Relaxed structures: CaF2

In CaF2, a fraction x of the Ca atoms was replaced by Mg. Every composition used one cell of 12 atoms with 4 of these sites, and the atoms and the lattice relaxed.

Ca3MgF8 (Pm-3m), unstable to distortion according to a learned potential, relaxed in HSE06 (VASP):
{"group": "Pm-3m", "cell": {"a": 5.349}, "sites": [["Ca", "3c", 0, 0.5, 0.5], ["F", "8g", 0.2408, 0.2408, 0.2408], ["Mg", "1a", 0, 0, 0]]}

CaMgF4 (P4/mmm), relaxed in HSE06 (VASP):
{"group": "P4/mmm", "cell": {"a": 3.669, "c": 5.273}, "sites": [["Ca", "1d", 0.5, 0.5, 0.5], ["F", "4i", 0, 0.5, 0.2321], ["Mg", "1a", 0, 0, 0]]}

CaMg3F8 (Pm-3m), unstable to distortion according to a learned potential, relaxed in HSE06 (VASP):
{"group": "Pm-3m", "cell": {"a": 5.079}, "sites": [["Ca", "1b", 0.5, 0.5, 0.5], ["F", "8g", 0.2415, 0.2415, 0.2415], ["Mg", "3d", 0, 0, 0.5]]}

MgF2 (Fm-3m), relaxed in HSE06 (VASP):
{"group": "Fm-3m", "cell": {"a": 4.928}, "sites": [["F", "8c", 0.25, 0.25, 0.25], ["Mg", "4a", 0, 0, 0]]}
